Hf6CoSe2 (P-62m)

The starting structure is a calculated one from the Alexandria database (agm002264125).

We optimised the atoms and lattice with plane-wave r2SCAN in our DFT code, keeping the symmetry. For comparison we relaxed it with the hybrid HSE06 (our DFT code), the machine-learned potential MACE-MPA-0 and rVV10 (our DFT code).

Computing times, on virtual CPUs of a shared AMD EPYC server
Method | k-points | One run
r2SCAN (our DFT code) | 5×5×9 | 81 s on 1 CPU
r2SCAN (VASP) | 5×5×9 | not given
rVV10 (our DFT code) | 5×5×9 | 42 s on 1 CPU
OFR2 (VASP) | 5×5×9 | not given
r2SCAN+rVV10 (our DFT code) | 5×5×9 | 54 s on 1 CPU
HSE06 (our DFT code) | 5×5×9 | 74 s on 8 CPUs
MACE-MPA-0 | n/a | under 1 s on 1 CPU
PBEsol+DMFT (w2dynamics) | 10×6×6 | not given
One run is the wall time to compute the 9-atom cell from scratch, at fixed geometry with those k-points, plus any analysis of its bands, orbitals and charges, which differs between methods. DMFT's k-points and times are for primitive cells, which can have fewer atoms, and one run covers its bands and all the iterations of its loop.

The properties listed below are for a state with no moment on Co. HSE06 tends to make a metal's bands too wide and its moments too large, so a GGA is often nearer to measurement. The density of states is a broadened average over interpolated bands, and can be 20% or more from the value at the Fermi level itself. The k-mesh alone can make changes of about 3% in the density of states, so its trend here is hardly resolved.

The crystal is hexagonal, P-62m (No. 189), with a = 7.438 Å, c = 3.494 Å. Its sites are Co 1a (0, 0, 0); Se 2d (1/3, 2/3, 1/2); Hf 3f (0, 0.5893, 0), 3g (0, 0.2445, 1/2).

At 0 K, rVV10 finds no imaginary vibration at the zone centre.

Property | r2SCAN | HSE06 | MACE-MPA-0 | rVV10
Formation energy (eV/atom) | −0.637 | −0.586 | −0.604 | −0.534
Volume per atom (Å³) | 18.60 | 18.62 | 18.91 | 19.25
Bulk modulus (GPa) | n/a | 140 | 139 | 128
Density of states at E_F (states/eV per atom) | 0.49 | 0.39 | n/a | 0.57
Shear modulus (GPa) | n/a | 82 | 52 | 68
Debye temperature from elasticity (K) | n/a | 316 | 254 | 289
Highest phonon at Γ (cm⁻¹) | n/a | 226 | 200 | 222

It has no band gap in r2SCAN, and the states at the Fermi level are mainly Hf d. It has none in HSE06 either. Dynamical mean-field theory (PBEsol+DMFT in w2dynamics; U = 7.3 eV and J = 0.88 eV on Co d; a static U of 3 eV on Se p) describes the paramagnet at 600 K. Such results depend on U and J, and some true Mott insulators stay metals. The paramagnet is a Fermi liquid. It has a mass enhancement of 1.0 and no large unscreened d moment.